K7NaSe4 (P-43m)

K7NaSe4 was built from Na2Se (Fm-3m) by replacing 87.5% of the Na by K in an ordered pattern.

VASP relaxed the cell in PBEsol, with PBE PAW potentials (Na_pv, K_sv, Se), a 450 eV cutoff, Gaussian smearing of 0.02 eV. That geometry also served for the hybrid HSE06 (VASP). A copy was also relaxed with the machine-learned potential PET-OMAD-S.

Computing times, on virtual CPUs of a shared Intel Xeon server
Method | k-points | One run
PBEsol (VASP) | 4×4×4 | 2.6 min on 1 CPU
HSE06 (VASP) | 2×2×2 | 6.6 min on 1 CPU
PET-OMAD-S | n/a | under 1 s on 1 CPU
One run is the wall time to compute the 12-atom cell from scratch, at fixed geometry with those k-points, plus any analysis of its bands, orbitals and charges, which differs between methods.

The thermal expansion is from quasi-harmonic theory to first order, for the perfect crystal. Against 85 measured crystals, PBEsol's mean coefficient was typically 8% off in insulators and 12% in metals, mostly too low, and one time in ten a quarter off or more. The phonons were computed in supercells, with k-meshes of their own. The learned potential's expansion is only a rough guide: typically 10% off PBEsol's, and at times a third or more.

{"space_group": "P-43m (No. 215)", "abc_angstrom": [7.526, 7.526, 7.526], "angles": [90, 90, 90], "sites": [["K", "3c", 0, 0.5, 0.5], ["K", "1a", 0, 0, 0], ["K", "3d", 0, 0, 0.5], ["Na", "1b", 0.5, 0.5, 0.5], ["Se", "4e", 0.2565, 0.2565, 0.7435]]}

At 0 K, PBEsol finds no imaginary vibration at the zone centre. Its PBEsol energy of mixing from Na2Se and K2Se in the Fm-3m structure is +16 meV/atom.

Property | Method and value
Band gap (eV) | PBEsol gives 2.03, HSE06 gives 3.02
Formation energy (eV/atom) | PBEsol gives −1.064, PET-OMAD-S gives −1.068
Volume per atom (Å³) | PBEsol gives 35.53, PET-OMAD-S gives 35.42
Mean linear thermal expansion coefficient at 300 K (10⁻⁶/K) | PBEsol gives 28.7, PET-OMAD-S gives 33.8

In PBEsol the gap is direct in this ordered cell; the valence edge is mainly Se p; the conduction edge is mainly Se s and K s.